Magnetic moments of EuNi5P3 (Cmcm)

The starting structure is Materials Project mp-582367.

Method
VASP relaxed the atoms and the lattice in PBE+U, with PBE PAW potentials (P, Ni_pv, Eu), a 520 eV cutoff, Gaussian smearing of 0.1 eV, U = 6 eV on Eu f and 8×8×2 k-points along the computed cell's own vectors. The spins are collinear and spin–orbit coupling is left out, so no moment has an orbital part. An atom's moment is the part within a sphere round it, so the atoms' moments needn't add up to the cell's. In a test, a search of spin orders like the one below ended with antiparallel spins for three in four known antiferromagnets, and with parallel ones for seven in eight ferromagnets.

Computing times, on virtual CPUs of a shared Intel Xeon server
Method | k-points | Work | Runs | Total CPU time
PBE+U (VASP) | 8×8×2 | 1 cell of 18 atoms, relaxed | 6 | 57 h
A total includes any relaxation, mostly from another method's geometry, and further runs for band edges, spin states, other properties or references, whose cells and meshes can differ.

The PBE+U formation energy is against the pure elements, each relaxed by the same method, and has no fitted corrections. In a test on known compounds, such values lay typically 0.05 eV per atom from measured enthalpies, and over 0.18 in one case of ten. It doesn't show whether the crystal is stable against other compounds.

Structure
The crystal is orthorhombic (Cmcm). Its 18-atom cell in JSON:
{"lattice_angstrom": [[1.8016, -5.8594, 0.0], [1.8016, 5.8594, 0.0], [0.0, 0.0, 11.5233]], "species": ["P", "P", "P", "P", "P", "P", "Ni", "Ni", "Ni", "Ni", "Ni", "Ni", "Ni", "Ni", "Ni", "Ni", "Eu", "Eu"], "fractional": [[0.116, 0.884, 0.75], [0.3818, 0.6182, 0.961], [0.3818, 0.6182, 0.539], [0.6182, 0.3818, 0.461], [0.6182, 0.3818, 0.039], [0.884, 0.116, 0.25], [0.449, 0.551, 0.145], [0.449, 0.551, 0.355], [0.1983, 0.8017, 0.9319], [0.551, 0.449, 0.855], [0.8017, 0.1983, 0.4319], [0.551, 0.449, 0.645], [0.1983, 0.8017, 0.5681], [0.0, 0.0, 0.0], [0.0, 0.0, 0.5], [0.8017, 0.1983, 0.0681], [0.1617, 0.8383, 0.25], [0.8383, 0.1617, 0.75]]}

Spin moments in μB, in the same order of atoms:
PBE+U: −0.01 −0.01 −0.01 −0.01 −0.01 −0.01 0.00 0.00 0.00 0.00 0.00 0.00 0.00 0.02 0.02 0.00 6.68 6.68

Results
Net spin moment of the 18-atom cell: PBE+U gives 14.03 μB
Formation energy: PBE+U gives −0.741 eV/atom
Volume: PBE+U gives 13.52 Å³ per atom

In PBE+U the state given has parallel spins, and no gap or one of under 0.1 eV. Its spins started with sizes of 1.5 μB on Ni and 7 μB on Eu. The crystal was first relaxed from a start with the spin of Eu opposed to those of the 3d metals, and two other patterns of signs were then tried at that geometry. The first state is the one given. The nearest other had antiparallel spins that cancel, and lay within 1 meV per atom of Eu of it, above or below. So small a difference leaves the true order open. The relaxation kept the symmetry of the atoms and their starting spins. Any distortions of under 0.02 Å were then averaged out.